Relaxed structures: CdHgTe2

In CdHgTe2, a fraction x of the Cd atoms was replaced by Zn. Every composition used one cell of 16 atoms with 4 of these sites, and the atoms and the lattice relaxed.

CdHgTe2 (Cm), relaxed in PBEsol (Quantum ESPRESSO):
{"group": "Cm", "cell": {"a": 7.965, "b": 4.607, "c": 15.086, "beta": 90.0}, "sites": [["Cd", "2a", 0.1666, 0.5, 0.2494], ["Cd", "2a", 0.3335, 0, 0.0001], ["Hg", "2a", 0.1665, 0.5, 0.7503], ["Hg", "2a", 0.3334, 0, 0.4996], ["Te", "2a", 0.167, 0.5, 0.4366], ["Te", "2a", 0.1671, 0.5, 0.9381], ["Te", "2a", 0.3329, 0, 0.6872], ["Te", "2a", 0.333, 0, 0.1873]]}

ZnCdHg2Te4 (Cm), relaxed in PBEsol (Quantum ESPRESSO):
{"group": "Cm", "cell": {"a": 30.733, "b": 4.517, "c": 7.837, "beta": 104.72}, "sites": [["Cd", "2a", 0.0018, 0.5, 0.1703], ["Cd", "2a", 0.1225, 0.5, 0.9542], ["Hg", "2a", 0.2465, 0.5, 0.4175], ["Hg", "2a", 0.2509, 0, 0.9146], ["Hg", "2a", 0.3744, 0.5, 0.2147], ["Hg", "2a", 0.3807, 0, 0.7074], ["Te", "2a", 0.0905, 0, 0.7432], ["Te", "2a", 0.0966, 0.5, 0.2767], ["Te", "2a", 0.2118, 0, 0.5493], ["Te", "2a", 0.2171, 0.5, 0.0492], ["Te", "2a", 0.3417, 0.5, 0.5151], ["Te", "2a", 0.345, 0, 0.006], ["Te", "2a", 0.4698, 0.5, 0.3155], ["Te", "2a", 0.4751, 0, 0.7944], ["Zn", "2a", 0.0014, 0, 0.662], ["Zn", "2a", 0.1227, 0, 0.4588]]}

ZnHgTe2 (Cm), relaxed in PBEsol (Quantum ESPRESSO):
{"group": "Cm", "cell": {"a": 7.678, "b": 4.441, "c": 14.682, "beta": 90.0}, "sites": [["Hg", "2a", 0.1665, 0.5, 0.2394], ["Hg", "2a", 0.3334, 0, 0.5044], ["Te", "2a", 0.1669, 0.5, 0.5791], ["Te", "2a", 0.1671, 0.5, 0.0485], ["Te", "2a", 0.3329, 0, 0.3143], ["Te", "2a", 0.3331, 0, 0.8134], ["Zn", "2a", 0.1666, 0.5, 0.7586], ["Zn", "2a", 0.3336, 0, 0.9937]]}
